Computed properties of Ag2InGaF6 (C2/m)

Ag2InGaF6 was built from Ag2AuGaF6 (C2/m) by replacing Au by In.

r2SCAN: meta-GGA DFT (our DFT code), gave the structure
HSE06: hybrid DFT (our DFT code), relaxed for itself
PBEsol: plane-wave DFT (our DFT code), relaxed for itself

Computing times, on virtual CPUs of a shared AMD EPYC server
Method | k-points | One run
r2SCAN (our DFT code) | 6×6×7 | 93 s on 1 CPU
PBEsol (our DFT code) | 6×6×7 | 51 s on 1 CPU
MGGAC (VASP) | 6×6×7 | not given
r2SCAN+SOC (our DFT code) | 6×6×7 | 95 s on 2 CPUs
B1WC (VASP) | 3×3×4 | not given
HSE06 (our DFT code) | 6×6×7 | 74 s on 6 CPUs
One run is the wall time to compute the 10-atom cell from scratch, at fixed geometry with those k-points, plus any analysis of its bands, orbitals and charges, which differs between methods.

The cell's proportions changed by 24% as it relaxed. A machine-learned potential finds that this structure, once disturbed, distorts and gains at least 62 meV per atom.

data_Ag2InGaF6
_symmetry_space_group_name_H-M 'C2/m'
_symmetry_Int_Tables_number 12
_cell_length_a 7.667
_cell_length_b 7.479
_cell_length_c 5.312
_cell_angle_alpha 90
_cell_angle_beta 115.34
_cell_angle_gamma 90
loop_
_atom_site_label
_atom_site_fract_x
_atom_site_fract_y
_atom_site_fract_z
F1 0.6404 0 0.2834
F2 0.3369 0.1827 0.2727
Ga1 0 0.5 0.5
Ag1 0 0.1944 0
In1 0 0 0.5

Band gap (eV): r2SCAN gives 0.61, HSE06 gives 2.23, PBEsol gives 0.35
Formation energy (eV/atom): r2SCAN gives −2.034, HSE06 gives −1.914, PBEsol gives −1.782
Volume per atom (Å³): r2SCAN gives 13.76, HSE06 gives 15.29, PBEsol gives 13.58
Harmonic-mean electron mass (m_e): r2SCAN gives 0.680, HSE06 gives 0.771, PBEsol gives 0.739

In r2SCAN the gap is indirect; the valence edge is mainly In s and F p.

At 0 K, r2SCAN finds no imaginary vibration at the zone centre, though PBEsol finds a vibration that is very soft or unstable.